Relaxed structures: MgBi

Biaxial strain was applied to MgBi in the (0001) plane. Positive strain is tensile. The atoms and the rest of the lattice relaxed, so that the only stress is the imposed one.

MgBi (P-6m2), relaxed in PBEsol (VASP):
{"group": "P-6m2", "cell": {"a": 3.647, "c": 4.64}, "sites": [["Bi", "1d", "1/3", "2/3", 0.5], ["Mg", "1a", 0, 0, 0]]}

MgBi (P-6m2), relaxed in r2SCAN (VASP) (doubtful: it relaxed to a cell whose proportions differ from the given one's by over 8%):
{"group": "P-6m2", "cell": {"a": 3.857, "c": 4.294}, "sites": [["Bi", "1d", "1/3", "2/3", 0.5], ["Mg", "1a", 0, 0, 0]]}

MgBi (P-6m2), relaxed in LDA (SIESTA):
{"group": "P-6m2", "cell": {"a": 3.648, "c": 4.6}, "sites": [["Bi", "1d", "1/3", "2/3", 0.5], ["Mg", "1a", 0, 0, 0]]}

MgBi (P-6m2), -2% biaxial strain in the (0001) plane, relaxed in PBEsol (VASP):
{"group": "P-6m2", "cell": {"a": 3.574, "c": 4.736}, "sites": [["Bi", "1d", "1/3", "2/3", 0.5], ["Mg", "1a", 0, 0, 0]]}

MgBi (P-6m2), -2% biaxial strain in the (0001) plane, relaxed in r2SCAN (VASP) (doubtful: it relaxed to a cell whose proportions differ from the given one's by over 8%):
{"group": "P-6m2", "cell": {"a": 3.78, "c": 4.387}, "sites": [["Bi", "1d", "1/3", "2/3", 0.5], ["Mg", "1a", 0, 0, 0]]}

MgBi (P-6m2), -2% biaxial strain in the (0001) plane, relaxed in LDA (SIESTA):
{"group": "P-6m2", "cell": {"a": 3.575, "c": 4.697}, "sites": [["Bi", "1d", "1/3", "2/3", 0.5], ["Mg", "1a", 0, 0, 0]]}

MgBi (P-6m2), -1% biaxial strain in the (0001) plane, relaxed in PBEsol (VASP):
{"group": "P-6m2", "cell": {"a": 3.61, "c": 4.689}, "sites": [["Bi", "1d", "1/3", "2/3", 0.5], ["Mg", "1a", 0, 0, 0]]}

MgBi (P-6m2), -1% biaxial strain in the (0001) plane, relaxed in r2SCAN (VASP) (doubtful: it relaxed to a cell whose proportions differ from the given one's by over 8%):
{"group": "P-6m2", "cell": {"a": 3.818, "c": 4.355}, "sites": [["Bi", "1d", "1/3", "2/3", 0.5], ["Mg", "1a", 0, 0, 0]]}

MgBi (P-6m2), -1% biaxial strain in the (0001) plane, relaxed in LDA (SIESTA):
{"group": "P-6m2", "cell": {"a": 3.611, "c": 4.648}, "sites": [["Bi", "1d", "1/3", "2/3", 0.5], ["Mg", "1a", 0, 0, 0]]}

MgBi (P-6m2), +1% biaxial strain in the (0001) plane, relaxed in PBEsol (VASP):
{"group": "P-6m2", "cell": {"a": 3.683, "c": 4.604}, "sites": [["Bi", "1d", "1/3", "2/3", 0.5], ["Mg", "1a", 0, 0, 0]]}

MgBi (P-6m2), +1% biaxial strain in the (0001) plane, relaxed in r2SCAN (VASP) (doubtful: it relaxed to a cell whose proportions differ from the given one's by over 8%):
{"group": "P-6m2", "cell": {"a": 3.895, "c": 4.237}, "sites": [["Bi", "1d", "1/3", "2/3", 0.5], ["Mg", "1a", 0, 0, 0]]}

MgBi (P-6m2), +1% biaxial strain in the (0001) plane, relaxed in LDA (SIESTA):
{"group": "P-6m2", "cell": {"a": 3.684, "c": 4.541}, "sites": [["Bi", "1d", "1/3", "2/3", 0.5], ["Mg", "1a", 0, 0, 0]]}

MgBi (P-6m2), +2% biaxial strain in the (0001) plane, relaxed in PBEsol (VASP) (doubtful):
{"group": "P-6m2", "cell": {"a": 3.72, "c": 4.482}, "sites": [["Bi", "1d", "1/3", "2/3", 0.5], ["Mg", "1a", 0, 0, 0]]}

MgBi (P-6m2), +2% biaxial strain in the (0001) plane, relaxed in r2SCAN (VASP) (doubtful: it relaxed to a cell whose proportions differ from the given one's by over 8%):
{"group": "P-6m2", "cell": {"a": 3.934, "c": 4.146}, "sites": [["Bi", "1d", "1/3", "2/3", 0.5], ["Mg", "1a", 0, 0, 0]]}

MgBi (P-6m2), +2% biaxial strain in the (0001) plane, relaxed in LDA (SIESTA):
{"group": "P-6m2", "cell": {"a": 3.721, "c": 4.445}, "sites": [["Bi", "1d", "1/3", "2/3", 0.5], ["Mg", "1a", 0, 0, 0]]}

MgBi (P-6m2), +2% biaxial strain in the (0001) plane, other dimensions held, relaxed in PBEsol (VASP):
{"group": "P-6m2", "cell": {"a": 3.72, "c": 4.64}, "sites": [["Bi", "1d", "1/3", "2/3", 0.5], ["Mg", "1a", 0, 0, 0]]}

MgBi (P-6m2), +2% biaxial strain in the (0001) plane, other dimensions held, relaxed in r2SCAN (VASP) (doubtful: it relaxed to a cell whose proportions differ from the given one's by over 8%):
{"group": "P-6m2", "cell": {"a": 3.934, "c": 4.294}, "sites": [["Bi", "1d", "1/3", "2/3", 0.5], ["Mg", "1a", 0, 0, 0]]}

MgBi (P-6m2), +2% biaxial strain in the (0001) plane, other dimensions held, relaxed in LDA (SIESTA):
{"group": "P-6m2", "cell": {"a": 3.721, "c": 4.6}, "sites": [["Bi", "1d", "1/3", "2/3", 0.5], ["Mg", "1a", 0, 0, 0]]}
